CuAuAgIn (F-43m)

This crystal was derived from PdAuAgIn (F-43m; itself made from Pd2AuIn by substitution) by replacing Pd by Cu.

How was it computed?
VASP relaxed the cell in r2SCAN, with PBE PAW potentials (Cu, Ag, In_d, Au), a 500 eV cutoff, Gaussian smearing of 0.1 eV. A copy was also relaxed with PBEsol (GPAW), the machine-learned potential MACE-MPA-0 and BLYP (VASP).

Computing times, on virtual CPUs of a shared Intel Xeon server
Method | k-points | One run
r2SCAN (VASP) | 10×10×10 | not given
r2SCAN (GPAW) | 10×10×10 | 75 s on 6 CPUs
PBEsol (GPAW) | 10×10×10 | 78 s on 2 CPUs
BLYP (VASP) | 10×10×10 | not given
LAK (VASP) | 10×10×10 | not given
MACE-MPA-0 | n/a | under 1 s on 1 CPU
One run is the wall time to compute the 4-atom cell from scratch, at fixed geometry with those k-points, plus any analysis of its bands, orbitals and charges, which differs between methods.

A machine-learned potential finds that this structure, once disturbed, distorts and gains at least 49 meV per atom. The Fermi velocity is from interpolated bands, which at times puts it 10 to 20% too low. The density of states is a broadened average over interpolated bands, and can be 20% or more from the value at the Fermi level itself.

What does the calculation predict?
Property | Method and value
Formation energy (eV/atom) | r2SCAN gives −0.021, PBEsol gives −0.043, MACE-MPA-0 gives −0.007, BLYP gives 0.030
Volume per atom (Å³) | r2SCAN gives 16.95, PBEsol gives 16.54, MACE-MPA-0 gives 17.45, BLYP gives 19.10
Density of states at E_F (states/eV per atom) | r2SCAN gives 0.25, PBEsol gives 0.26, BLYP gives 0.30
Mean Fermi velocity (10⁵ m/s) | r2SCAN gives 13.9, PBEsol gives 13.4, BLYP gives 12.0

It has no band gap in r2SCAN.

What is known of its stability?
At 0 K, MACE-MPA-0 finds almost no stiffness against one strain.

Where are the atoms?
The crystal is cubic (F-43m). Its primitive cell in POSCAR format:
CuAuAgIn
1.0
0 3.2365 3.2365
3.2365 0 3.2365
3.2365 3.2365 0
Cu Ag In Au
1 1 1 1
Direct
0.25 0.25 0.25
0.75 0.75 0.75
0 0 0
0.5 0.5 0.5